Relaxed structures: Ni2ZnGe

In Ni2ZnGe at 3 GPa, every Zn atom was replaced by Mn or Au. Each began in the structure of Ni2ZnGe, and the atoms and the lattice relaxed at 3 GPa within its symmetry.

Ni2ZnGe (Fm-3m), at 3 GPa, relaxed in PBEsol (Quantum ESPRESSO):
{"group": "Fm-3m", "cell": {"a": 5.689}, "sites": [["Ge", "4b", 0, 0, 0.5], ["Ni", "8c", 0.25, 0.25, 0.25], ["Zn", "4a", 0, 0, 0]]}

Ni2MnGe (Fm-3m), at 3 GPa, spin-polarized, relaxed in PBEsol (Quantum ESPRESSO):
{"group": "Fm-3m", "cell": {"a": 5.686}, "sites": [["Ge", "4b", 0, 0, 0.5], ["Mn", "4a", 0, 0, 0], ["Ni", "8c", 0.25, 0.25, 0.25]]}

Ni2AuGe (Fm-3m), at 3 GPa, relaxed in PBEsol (Quantum ESPRESSO):
{"group": "Fm-3m", "cell": {"a": 5.884}, "sites": [["Au", "4a", 0, 0, 0], ["Ge", "4b", 0, 0, 0.5], ["Ni", "8c", 0.25, 0.25, 0.25]]}
